Trigonal Li4Cr5O12 from first principles

The starting structure is that of Na4Ti5O12 (P-3), with Ti replaced by Cr, and Na replaced by Li.

Method
VASP relaxed the atoms and the lattice in PBE+U, with PBE PAW potentials (Li_sv, O, Cr_pv), a 520 eV cutoff, Gaussian smearing of 0.05 eV, U = 3.7 eV on Cr d and 5×5×3 k-points along the computed cell's own vectors. r2SCAN was run once at that geometry, with no U, from the same starting spins. Its potential for Cr has the 3p shell in the core. The spins are collinear and spin–orbit coupling is left out, so no moment has an orbital part. An atom's moment is the part within a sphere round it, so the atoms' moments needn't add up to the cell's. In a test, such moments on V to Ni lay typically 0.2 to 0.4 μB from measured ordered moments. In a test, a search of spin orders like the one below ended with antiparallel spins for three in four known antiferromagnets, and with parallel ones for seven in eight ferromagnets.

Computing times, on virtual CPUs of a shared Intel Xeon server
Method | k-points | Work | Runs | Total CPU time
PBE+U (VASP) | 5×5×3 | 1 cell of 21 atoms, relaxed | 6 | 5.7 h
r2SCAN (VASP) | 5×5×3 | 1 cell of 21 atoms, fixed geometry | 1 | 38 min
A total includes any relaxation, mostly from another method's geometry, and further runs for band edges, spin states, other properties or references, whose cells and meshes can differ.

In a metal, r2SCAN tends to overstate moments. The PBE+U formation energy is against the pure elements, each relaxed by the same method but with no U on Cr. It includes the fitted corrections of Wang et al. (2021) that the Materials Project uses: −0.687 eV for each O and −1.999 eV for each Cr. In a test on known compounds, such values lay typically 0.05 eV per atom from measured enthalpies, and over 0.18 in one case of ten. It doesn't show whether the crystal is stable against other compounds.

Structure
The crystal is trigonal, P-3 (No. 147), with a = 5.044 Å, c = 9.241 Å. These and the sites are of the conventional cell, and the computed one has 21 atoms.

Element | Site | Position | Spin moment in PBE+U (μB) | Spin moment in r2SCAN (μB)
Li | 2d | 2/3, 1/3, 0.4194 | 0.00 | 0.00
Li | 2c | 0, 0, 0.1985 | 0.00 | 0.00
O | 6g | 0.0260, 0.6350, 0.1210 | −0.15 | −0.09
O | 6g | 0.0406, 0.3331, 0.3784 | −0.15 | −0.13
Cr | 2d | 2/3, 1/3, 0.0219 | 2.48 | 2.31
Cr | 1b | 0, 0, 1/2 | 2.39 | 2.33
Cr | 2d | 1/3, 2/3, 0.2774 | 2.23 | 2.12

Results
Property | Method and value
Net spin moment of the 21-atom cell | PBE+U gives 10.00 μB, r2SCAN gives 10.00 μB
Formation energy | PBE+U gives −2.088 eV/atom
Volume | PBE+U gives 9.70 Å³ per atom

In PBE+U the state given has parallel spins, and no gap or one of under 0.1 eV. Its spins started with sizes of 4 μB on Cr. The crystal was first relaxed from a start with parallel spins, and two other patterns of signs were then tried at that geometry. The first state is the one given. The nearest other had antiparallel spins that don't cancel, with a net moment of 2.01 μB for this cell, and lay 77 meV per atom of Cr above it. An order that wasn't tried may lie lower. The relaxation kept the symmetry of the atoms and their starting spins. Any distortions of under 0.02 Å were then averaged out.